Relaxed structures: PdCuZnAl

One point defect at a time was put into PdCuZnAl: Cu vacancy; Zn vacancy; Al-on-Pd antisite. The perfect cell has 32 atoms. Its lattice was held, and the atoms relaxed.

PdCuZnAl (P4mm), relaxed in PBEsol:
{"group": "P4mm", "cell": {"a": 3.038, "c": 5.75}, "sites": [["Al", "1b", 0.5, 0.5, 0.7573], ["Cu", "1a", 0, 0, 0.5105], ["Pd", "1a", 0, 0, 0.0032], ["Zn", "1b", 0.5, 0.5, 0.276]]}

A neutral Cu vacancy in PdCuZnAl (P4mm), 32-atom cell, relaxed in r2SCAN:
{"group": "I4mm", "cell": {"a": 8.593, "c": 11.615}, "sites": [["Al", "8d", 0, 0.2451, 0.8769], ["Al", "8d", 0, 0.252, 0.3784], ["Cu", "2a", 0, 0, 0.2549], ["Cu", "4b", 0, 0.5, 0.2545], ["Cu", "8c", 0.2495, 0.2495, 0.7558], ["Pd", "2a", 0, 0, 0.0049], ["Pd", "2a", 0, 0, 0.4946], ["Pd", "4b", 0, 0.5, 0.0011], ["Pd", "8c", 0.2497, 0.2497, 0.5019], ["Zn", "8d", 0, 0.2392, 0.6406], ["Zn", "8d", 0, 0.2509, 0.138]]}

A neutral Cu vacancy in PdCuZnAl (P4mm), 32-atom cell, relaxed in PBEsol:
{"group": "I4mm", "cell": {"a": 8.594, "c": 11.5}, "sites": [["Al", "8d", 0, 0.2444, 0.8772], ["Al", "8d", 0, 0.2526, 0.3786], ["Cu", "2a", 0, 0, 0.2545], ["Cu", "4b", 0, 0.5, 0.2537], ["Cu", "8c", 0.2495, 0.2495, 0.7553], ["Pd", "2a", 0, 0, 0.0065], ["Pd", "2a", 0, 0, 0.4935], ["Pd", "4b", 0, 0.5, 0.0016], ["Pd", "8c", 0.2498, 0.2498, 0.5021], ["Zn", "8d", 0, 0.2377, 0.6406], ["Zn", "8d", 0, 0.2512, 0.1378]]}

A neutral Zn vacancy in PdCuZnAl (P4mm), 32-atom cell, relaxed in r2SCAN:
{"group": "I4mm", "cell": {"a": 8.593, "c": 11.615}, "sites": [["Al", "2a", 0, 0, 0.1326], ["Al", "2a", 0, 0, 0.6318], ["Al", "4b", 0, 0.5, 0.1275], ["Al", "8c", 0.2485, 0.2485, 0.1284], ["Cu", "8d", 0, 0.2374, 0.0015], ["Cu", "8d", 0, 0.247, 0.5068], ["Pd", "8d", 0, 0.2494, 0.752], ["Pd", "8d", 0, 0.2535, 0.252], ["Zn", "2a", 0, 0, 0.3867], ["Zn", "4b", 0, 0.5, 0.391], ["Zn", "8c", 0.25, 0.25, 0.8873]]}

A neutral Zn vacancy in PdCuZnAl (P4mm), 32-atom cell, relaxed in PBEsol:
{"group": "I4mm", "cell": {"a": 8.594, "c": 11.5}, "sites": [["Al", "2a", 0, 0, 0.1338], ["Al", "2a", 0, 0, 0.6336], ["Al", "4b", 0, 0.5, 0.1271], ["Al", "8c", 0.2483, 0.2483, 0.1286], ["Cu", "8d", 0, 0.2341, 0], ["Cu", "8d", 0, 0.2458, 0.5066], ["Pd", "8d", 0, 0.2498, 0.7522], ["Pd", "8d", 0, 0.2541, 0.2525], ["Zn", "2a", 0, 0, 0.3861], ["Zn", "4b", 0, 0.5, 0.3918], ["Zn", "8c", 0.25, 0.25, 0.3872]]}

A neutral Al-on-Pd antisite in PdCuZnAl (P4mm), 32-atom cell, relaxed in r2SCAN:
{"group": "I4mm", "cell": {"a": 8.593, "c": 11.615}, "sites": [["Al", "2a", 0, 0, 0.0196], ["Al", "8d", 0, 0.2485, 0.3802], ["Al", "8d", 0, 0.2524, 0.874], ["Cu", "2a", 0, 0, 0.2532], ["Cu", "2a", 0, 0, 0.7554], ["Cu", "4b", 0, 0.5, 0.2563], ["Cu", "8c", 0.2494, 0.2494, 0.7554], ["Pd", "2a", 0, 0, 0.5006], ["Pd", "4b", 0, 0.5, 0.4992], ["Pd", "8c", 0.2423, 0.2423, 0.0007], ["Zn", "8d", 0, 0.2494, 0.6347], ["Zn", "8d", 0, 0.2575, 0.1419]]}

A neutral Al-on-Pd antisite in PdCuZnAl (P4mm), 32-atom cell, relaxed in PBEsol:
{"group": "I4mm", "cell": {"a": 8.594, "c": 11.5}, "sites": [["Al", "2a", 0, 0, 0.0203], ["Al", "8d", 0, 0.2487, 0.3806], ["Al", "8d", 0, 0.2528, 0.8741], ["Cu", "2a", 0, 0, 0.2532], ["Cu", "2a", 0, 0, 0.755], ["Cu", "4b", 0, 0.5, 0.2559], ["Cu", "8c", 0.2495, 0.2495, 0.7549], ["Pd", "2a", 0, 0, 0.5008], ["Pd", "4b", 0, 0.5, 0.4996], ["Pd", "8c", 0.2428, 0.2428, 0.001], ["Zn", "8d", 0, 0.2493, 0.6346], ["Zn", "8d", 0, 0.2577, 0.1418]]}
